Crystal record: Sb4SeS (P-1)

This crystal was built from P2Se (C2/m) by replacing 50% of the Se by S in an ordered pattern, then replacing P by Sb.

Our DFT code relaxed the cell in r2SCAN+rVV10, with our DFT code's soft PAW datasets, plane waves to 500 eV, Gaussian smearing of 0.02 eV. A copy was also relaxed with rVV10 (our DFT code).

Computing times, on virtual CPUs of a shared AMD EPYC server
Method | k-points | One run
r2SCAN+rVV10 (our DFT code) | 4×4×3 | 60 s on 2 CPUs
rVV10 (our DFT code) | 4×4×3 | 96 s on 1 CPU
rSCAN (VASP) | 4×4×3 | not given
MS0 (VASP) | 4×4×3 | not given
One run is the wall time to compute the 12-atom cell from scratch, at fixed geometry with those k-points, plus any analysis of its bands, orbitals and charges, which differs between methods.

The formation energy's elemental references include the S8 molecule.

Property | Method and value
Formation energy (eV/atom) | r2SCAN+rVV10 gives −0.053, rVV10 gives −0.038
Volume per atom (Å³) | r2SCAN+rVV10 gives 31.88, rVV10 gives 32.56
Bulk modulus (GPa) | rVV10 gives 19
Shear modulus (GPa) | rVV10 gives 10
Highest TO phonon at Γ (cm⁻¹) | r2SCAN+rVV10 gives 310, rVV10 gives 281

It has no band gap in r2SCAN+rVV10.

At 0 K, r2SCAN+rVV10 finds no imaginary vibration at the zone centre.

data_Sb4SeS
_symmetry_space_group_name_H-M 'P-1'
_symmetry_Int_Tables_number 2
_cell_length_a 6.053
_cell_length_b 7.656
_cell_length_c 9.089
_cell_angle_alpha 102.21
_cell_angle_beta 97.07
_cell_angle_gamma 108.34
loop_
_atom_site_label
_atom_site_fract_x
_atom_site_fract_y
_atom_site_fract_z
Sb1 0.0912 0.066 0.19
Sb2 0.0919 0.5742 0.1895
Sb3 0.1893 0.1751 0.5211
Sb4 0.1829 0.6781 0.5211
S1 0.36 0.8785 0.1558
Se1 0.3838 0.3833 0.1526